Crystal record: LiRu2B2 (P4/mbm)

LiRu2B2 was derived from MgRu2B2 (P4/mbm) by replacing Mg by Li.

Structure relaxed by r2SCAN in a DFT program. Relaxed separately: the hybrid HSE06, PBEsol and the machine-learned potential MACE-MPA-0.

Computing times, on virtual CPUs of a shared AMD EPYC server
Method | k-points | One run
r2SCAN | 6×6×12 | 42 s on 1 CPU
PBEsol | 6×6×12 | 26 s on 1 CPU
r2SCAN+SOC | 6×6×12 | 69 s on 1 CPU
HSE06 | 6×6×11 | 54 s on 4 CPUs
MACE-MPA-0 | n/a | under 1 s on 1 CPU
PBEsol+DMFT (w2dynamics) | 14×8×8 | not given
One run is the wall time to compute the 10-atom cell from scratch, at fixed geometry with those k-points, plus any analysis of its bands, orbitals and charges, which differs between methods. DMFT's k-points and times are for primitive cells, which can have fewer atoms, and one run covers its bands and all the iterations of its loop.

The resistivity is only the part that phonons cause in a perfect, ordered crystal, by the Boltzmann equation with harmonic phonons and no thermal expansion. In tests, half of 74 compounds measured 1.1 to 2 times r2SCAN's value, or 1.2 to 2.1 times PBEsol's, in part from their defects. A quarter measured more, carbides often several times as much, and a few about a third less than was computed. The mean over directions is the inverse of the mean conductivity, and is near a polycrystal's value. HSE06 tends to make a metal's bands too wide and its moments too large, so a GGA is often nearer to measurement. The density of states is a broadened average over interpolated bands, and can be 20% or more from the value at the Fermi level itself.

Tetragonal, P4/mbm (No. 127), with a = 5.773 Å, c = 2.870 Å
B 4g (0.118, 0.382, 0)
Li 2a (0, 0, 0)
Ru 4h (0.329, 0.171, 1/2)

Property | r2SCAN | HSE06 | PBEsol | MACE-MPA-0
Formation energy (eV/atom) | −0.362 | −0.444 | −0.347 | −0.357
Volume per atom (Å³) | 9.57 | 9.42 | 9.46 | 9.42
Resistivity from phonons at 300 K (mean over directions), in μΩ cm | 37 | n/a | 38 | n/a
Bulk modulus (GPa) | n/a | n/a | 254 | 289
Density of states at E_F (states/eV per atom) | 0.40 | 0.27 | 0.43 | n/a
Shear modulus (GPa) | n/a | n/a | 139 | 152
Debye temperature from elasticity (K) | n/a | n/a | 648 | 678

It has no band gap in r2SCAN, and the states at the Fermi level are mainly Ru d. It has none in HSE06 either. Dynamical mean-field theory (PBEsol+DMFT in w2dynamics; U = 4.7 eV and J = 0.62 eV on Ru d) describes the paramagnet at 600 K. Such results depend on U and J. The paramagnet is a Fermi liquid. It has a mass enhancement of 1.2 and no large unscreened d moment.

At 0 K, r2SCAN finds no imaginary vibration in a supercell of 200 atoms.